Relaxed structures: ScN

The amount of Ge in strained ScN was varied, by putting it in place of one N atom in cells of 32, 16 and 8 atoms. In each cell the atoms and the lattice normal to the strained plane relaxed.

Ge substituting for N in ScN (I4/mmm), under -3% of biaxial strain in the (001) plane, 6.25% Ge, spin-polarized, relaxed in PBE (VASP):
{"group": "I4/mmm", "cell": {"a": 8.75, "c": 9.436}, "sites": [["Ge", "2b", 0, 0, 0.5], ["N", "2a", 0, 0, 0], ["N", "4c", 0, 0.5, 0], ["N", "8h", 0.2488, 0.2488, 0], ["N", "16n", 0, 0.2522, 0.2458], ["Sc", "4d", 0, 0.5, 0.25], ["Sc", "4e", 0, 0, 0.2329], ["Sc", "8f", 0.25, 0.25, 0.25], ["Sc", "8i", 0, 0.2487, 0], ["Sc", "8j", 0, 0.2694, 0.5]]}

Ge substituting for N in ScN (I4/mmm), under -3% of biaxial strain in the (001) plane, 12.5% Ge, relaxed in PBE (VASP):
{"group": "I4/mmm", "cell": {"a": 6.187, "c": 9.668}, "sites": [["Ge", "2b", 0, 0, 0.5], ["N", "2a", 0, 0, 0], ["N", "4c", 0, 0.5, 0], ["N", "8f", 0.25, 0.25, 0.25], ["Sc", "4d", 0, 0.5, 0.25], ["Sc", "4e", 0, 0, 0.24], ["Sc", "8h", 0.2342, 0.2342, 0]]}
